Crystal record: Li3Lu2ScPt3Pb3 (Imm2)

Li3Lu2ScPt3Pb3 was built from LiScPtGe (F-43m) by replacing 66.7% of the Sc by Lu in an ordered pattern, then replacing Ge by Pb.

How was it computed?
The DFT code relaxed the cell in r2SCAN, with the DFT code's soft PAW datasets, plane waves to 500 eV, Gaussian smearing of 0.1 eV. A copy was also relaxed with the hybrid HSE06 and PBEsol.

Computing times, on virtual CPUs of a shared AMD EPYC server
Method | k-points | One run
r2SCAN | 8×8×8 | 2.5 min on 2 CPUs
PBEsol | 8×8×8 | 2.5 min on 1 CPU
HSE06 | 4×4×4 | 2.2 min on 4 CPUs
One run is the wall time to compute the 12-atom cell from scratch, at fixed geometry with those k-points, plus any analysis of its bands, orbitals and charges, which differs between methods. Semilocal runs correct the energies, forces and stresses of HSE06 for a coarse k-mesh, and a single run's time leaves them out.

Spin-orbit coupling is left out of the properties listed below, though the crystal holds Pb and Pt. The HSE06 k-mesh is coarse, which can put its gap about 0.05 eV off.

Where are the atoms?
The crystal is orthorhombic (Imm2). Its primitive cell in extended XYZ format, in Å:
12
Lattice="0 3.337 3.337 6.6704 0 0 3.3352 3.3356 -6.6726" pbc="T T T"
Li 6.569 0 0
Li 6.723 3.376 -3.376
Li 3.388 3.297 0.04
Sc 5.012 1.669 1.669
Lu 4.999 5.015 -1.678
Lu 1.664 1.657 -1.657
Pb 1.678 1.669 1.669
Pb 8.332 4.988 -1.651
Pb 4.997 1.685 -1.685
Pt 3.394 0 0
Pt 3.303 3.364 -3.364
Pt 6.638 3.308 0.029

What does the calculation predict?
Property | r2SCAN | HSE06 | PBEsol
Band gap (eV) | 0.23 | 0.54 | 0.16
Formation energy (eV/atom) | −0.809 | −0.867 | −0.732
Volume per atom (Å³) | 18.56 | 18.52 | 18.21
Highest phonon at Γ (cm⁻¹) | 342 | n/a | 346

r2SCAN+SOC in a DFT program has no result, as its electronic state failed the program's own checks.

What is known of its stability?
At 0 K, r2SCAN finds no imaginary vibration at the zone centre.